Relaxed structures: ZrAl

In ZrAl, every Al atom was replaced by Zn, Ga or Sn. Each began in the structure of ZrAl, and the atoms and the lattice relaxed within its symmetry.

ZrAl (P4/mmm), relaxed in BEEF-vdW (VASP):
{"group": "P4/mmm", "cell": {"a": 3.048, "c": 4.162}, "sites": [["Al", "1c", 0.5, 0.5, 0], ["Zr", "1b", 0, 0, 0.5]]}

ZrAl (P4/mmm), relaxed in r2SCAN+D3(BJ) (our DFT code):
{"group": "P4/mmm", "cell": {"a": 3.022, "c": 4.139}, "sites": [["Al", "1c", 0.5, 0.5, 0], ["Zr", "1b", 0, 0, 0.5]]}

ZrZn (P4/mmm), relaxed in r2SCAN (our DFT code):
{"group": "P4/mmm", "cell": {"a": 3.324, "c": 3.322}, "sites": [["Zn", "1c", 0.5, 0.5, 0], ["Zr", "1b", 0, 0, 0.5]]}

ZrZn (started in P4/mmm), relaxed in PBEsol (our DFT code):
{"group": "Pm-3m", "cell": {"a": 3.293}, "sites": [["Zn", "1b", 0.5, 0.5, 0.5], ["Zr", "1a", 0, 0, 0]]}

ZrZn (P4/mmm), relaxed in BEEF-vdW (VASP):
{"group": "P4/mmm", "cell": {"a": 3.351, "c": 3.348}, "sites": [["Zn", "1c", 0.5, 0.5, 0], ["Zr", "1b", 0, 0, 0.5]]}

ZrZn (P4/mmm), relaxed in LDA (Quantum ESPRESSO):
{"group": "P4/mmm", "cell": {"a": 3.258, "c": 3.265}, "sites": [["Zn", "1c", 0.5, 0.5, 0], ["Zr", "1b", 0, 0, 0.5]]}

ZrZn (started in P4/mmm), relaxed in r2SCAN+D3(BJ) (our DFT code):
{"group": "Pm-3m", "cell": {"a": 3.303}, "sites": [["Zn", "1b", 0.5, 0.5, 0.5], ["Zr", "1a", 0, 0, 0]]}

ZrGa (P4/mmm), relaxed in r2SCAN (our DFT code):
{"group": "P4/mmm", "cell": {"a": 3.046, "c": 4.026}, "sites": [["Ga", "1c", 0.5, 0.5, 0], ["Zr", "1b", 0, 0, 0.5]]}

ZrGa (P4/mmm), relaxed in PBEsol (our DFT code):
{"group": "P4/mmm", "cell": {"a": 3.022, "c": 3.981}, "sites": [["Ga", "1c", 0.5, 0.5, 0], ["Zr", "1b", 0, 0, 0.5]]}

ZrGa (P4/mmm), relaxed in BEEF-vdW (VASP):
{"group": "P4/mmm", "cell": {"a": 3.067, "c": 4.042}, "sites": [["Ga", "1c", 0.5, 0.5, 0], ["Zr", "1b", 0, 0, 0.5]]}

ZrGa (P4/mmm), relaxed in LDA (Quantum ESPRESSO):
{"group": "P4/mmm", "cell": {"a": 2.995, "c": 3.939}, "sites": [["Ga", "1c", 0.5, 0.5, 0], ["Zr", "1b", 0, 0, 0.5]]}

ZrSn (P4/mmm), unstable to distortion according to a learned potential, relaxed in r2SCAN (our DFT code):
{"group": "P4/mmm", "cell": {"a": 3.228, "c": 4.28}, "sites": [["Sn", "1c", 0.5, 0.5, 0], ["Zr", "1b", 0, 0, 0.5]]}

ZrSn (P4/mmm), unstable to distortion according to a learned potential, relaxed in PBEsol (our DFT code):
{"group": "P4/mmm", "cell": {"a": 3.198, "c": 4.23}, "sites": [["Sn", "1c", 0.5, 0.5, 0], ["Zr", "1b", 0, 0, 0.5]]}

ZrSn (P4/mmm), unstable to distortion according to a learned potential, relaxed in BEEF-vdW (VASP):
{"group": "P4/mmm", "cell": {"a": 3.247, "c": 4.301}, "sites": [["Sn", "1c", 0.5, 0.5, 0], ["Zr", "1b", 0, 0, 0.5]]}

ZrSn (P4/mmm), unstable to distortion according to a learned potential, relaxed in LDA (Quantum ESPRESSO):
{"group": "P4/mmm", "cell": {"a": 3.171, "c": 4.189}, "sites": [["Sn", "1c", 0.5, 0.5, 0], ["Zr", "1b", 0, 0, 0.5]]}

ZrGa (P4/mmm), held on the lattice of ZrAl, relaxed in r2SCAN (our DFT code):
{"group": "P4/mmm", "cell": {"a": 3.038, "c": 4.164}, "sites": [["Ga", "1c", 0.5, 0.5, 0], ["Zr", "1b", 0, 0, 0.5]]}

ZrGa (P4/mmm), held on the lattice of ZrAl, relaxed in PBEsol (our DFT code):
{"group": "P4/mmm", "cell": {"a": 3.015, "c": 4.128}, "sites": [["Ga", "1c", 0.5, 0.5, 0], ["Zr", "1b", 0, 0, 0.5]]}

ZrGa (P4/mmm), held on the lattice of ZrAl, relaxed in BEEF-vdW (VASP):
{"group": "P4/mmm", "cell": {"a": 3.048, "c": 4.162}, "sites": [["Ga", "1c", 0.5, 0.5, 0], ["Zr", "1b", 0, 0, 0.5]]}

ZrGa (P4/mmm), held on the lattice of ZrAl, relaxed in LDA (Quantum ESPRESSO):
{"group": "P4/mmm", "cell": {"a": 2.988, "c": 4.096}, "sites": [["Ga", "1c", 0.5, 0.5, 0], ["Zr", "1b", 0, 0, 0.5]]}
